Relaxed structures: LaZr2Ga2

One point defect at a time was put into LaZr2Ga2: Ga-on-Zr antisite; Ga-on-La antisite; La interstitial. The perfect cell has 25 atoms. Its lattice was held, and the atoms relaxed.

A neutral Ga-on-Zr antisite in LaZr2Ga2 (I4/mmm), 25-atom cell, relaxed in r2SCAN:
{"group": "I-4", "cell": {"a": 9.738, "c": 12.533}, "sites": [["Ga", "2c", 0, 0.5, 0.25], ["Ga", "4e", 0, 0, 0.3964], ["Ga", "8g", 0.1001, 0.2983, 0.8991], ["Ga", "8g", 0.1037, 0.2982, 0.103], ["La", "2a", 0, 0, 0], ["La", "8g", 0.0997, 0.2972, 0.5024], ["Zr", "2d", 0, 0.5, 0.75], ["Zr", "8g", 0.0965, 0.7986, 0.7469], ["Zr", "8g", 0.0974, 0.7917, 0.2473]]}

A neutral Ga-on-Zr antisite in LaZr2Ga2 (I4/mmm), 25-atom cell, relaxed in PBEsol:
{"group": "I-4", "cell": {"a": 9.544, "c": 12.532}, "sites": [["Ga", "2c", 0, 0.5, 0.25], ["Ga", "4e", 0, 0, 0.3979], ["Ga", "8g", 0.0999, 0.2983, 0.8995], ["Ga", "8g", 0.104, 0.2966, 0.1012], ["La", "2a", 0, 0, 0], ["La", "8g", 0.0992, 0.2981, 0.5019], ["Zr", "2d", 0, 0.5, 0.75], ["Zr", "8g", 0.0969, 0.7927, 0.2486], ["Zr", "8g", 0.0979, 0.7987, 0.7474]]}

A neutral Ga-on-La antisite in LaZr2Ga2 (I4/mmm), 25-atom cell, relaxed in r2SCAN:
{"group": "I4/m", "cell": {"a": 9.738, "c": 12.533}, "sites": [["Ga", "2a", 0, 0, 0], ["Ga", "4e", 0, 0, 0.3967], ["Ga", "16i", 0.104, 0.3087, 0.1011], ["La", "8h", 0.0987, 0.2991, 0.5], ["Zr", "4d", 0, 0.5, 0.25], ["Zr", "16i", 0.1029, 0.8035, 0.2457]]}

A neutral Ga-on-La antisite in LaZr2Ga2 (I4/mmm), 25-atom cell, relaxed in PBEsol:
{"group": "I4/m", "cell": {"a": 9.544, "c": 12.532}, "sites": [["Ga", "2a", 0, 0, 0], ["Ga", "4e", 0, 0, 0.3988], ["Ga", "16i", 0.103, 0.3069, 0.1001], ["La", "8h", 0.0987, 0.2999, 0.5], ["Zr", "4d", 0, 0.5, 0.25], ["Zr", "16i", 0.1029, 0.803, 0.2466]]}

A neutral La interstitial in LaZr2Ga2 (I4/mmm), 25-atom cell, relaxed in r2SCAN:
{"group": "I4", "cell": {"a": 9.738, "c": 12.533}, "sites": [["Ga", "2a", 0, 0, 0.6028], ["Ga", "2a", 0, 0, 0.8016], ["Ga", "8c", 0.0937, 0.3033, 0.1029], ["Ga", "8c", 0.0975, 0.3008, 0.303], ["La", "2a", 0, 0, 0.1375], ["La", "2a", 0, 0, 0.3618], ["La", "8c", 0.1044, 0.3006, 0.7044], ["Zr", "4b", 0, 0.5, 0.4489], ["Zr", "8c", 0.0963, 0.797, 0.946], ["Zr", "8c", 0.1111, 0.7864, 0.4641]]}

A neutral La interstitial in LaZr2Ga2 (I4/mmm), 25-atom cell, relaxed in PBEsol:
{"group": "I4", "cell": {"a": 9.544, "c": 12.532}, "sites": [["Ga", "2a", 0, 0, 0.6023], ["Ga", "2a", 0, 0, 0.7999], ["Ga", "8c", 0.0926, 0.3045, 0.1041], ["Ga", "8c", 0.0974, 0.3006, 0.3024], ["La", "2a", 0, 0, 0.1362], ["La", "2a", 0, 0, 0.3587], ["La", "8c", 0.1042, 0.2998, 0.7048], ["Zr", "4b", 0, 0.5, 0.4494], ["Zr", "8c", 0.0959, 0.797, 0.9458], ["Zr", "8c", 0.1107, 0.7864, 0.4648]]}
